Crystal record: ScTiFeCo3 (P63/mmc)

The starting structure is that of TiCo2 (P63/mmc), with the Co on one of its sites replaced by Fe, and the Ti on one of its sites replaced by Sc.

Method
VASP relaxed the atoms and the lattice in PBE, with PBE PAW potentials (Sc_sv, Ti_pv, Fe_pv, Co), a 520 eV cutoff, Gaussian smearing of 0.1 eV and 6×6×2 k-points along the computed cell's own vectors. The spins are collinear and spin–orbit coupling is left out, so no moment has an orbital part. An atom's moment is the part within a sphere round it, so the atoms' moments needn't add up to the cell's. In a test, such moments on V to Ni lay typically 0.2 to 0.4 μB from measured ordered moments.

Computing times, on virtual CPUs of a shared server
Method | k-points | Work | Runs | Total CPU time
PBE (VASP) | 6×6×2 | 1 cell of 24 atoms, relaxed | 2 | 2.9 h
A total includes any relaxation, mostly from another method's geometry, and further runs for band edges, spin states, other properties or references, whose cells and meshes can differ.

The PBE formation energy is against the pure elements, each relaxed by the same method, and has no fitted corrections. In a test on known compounds, such values lay typically 0.05 eV per atom from measured enthalpies, and over 0.18 in one case of ten. It doesn't show whether the crystal is stable against other compounds.

Structure
The crystal is hexagonal, P63/mmc (No. 194), with a = 4.860 Å, c = 15.390 Å. These and the sites are of the conventional cell, and the computed one has 24 atoms.

Element | Site | Position | Spin moment in PBE (μB)
Sc | 4e | 0, 0, 0.0948 | −0.25
Ti | 4f | 2/3, 1/3, 0.1574 | −0.59
Fe | 4f | 1/3, 2/3, 0.1255 | 2.07
Co | 6g | 0, 1/2, 0 | 0.98
Co | 6h | 0.1638, 0.3275, 1/4 | 0.90

Results
Net spin moment of the 24-atom cell: PBE gives 15.07 μB
Formation energy: PBE gives −0.308 eV/atom
Volume: PBE gives 13.12 Å³ per atom

In PBE the state given has antiparallel spins that don't cancel, and no gap or one of under 0.1 eV. Its spins started with sizes of 3 μB on Fe and 2.5 μB on Co. The crystal was relaxed from a start with parallel spins. No other order was tried, so the true one is left open. The relaxation kept the symmetry of the atoms and their starting spins. Any distortions of under 0.02 Å were then averaged out.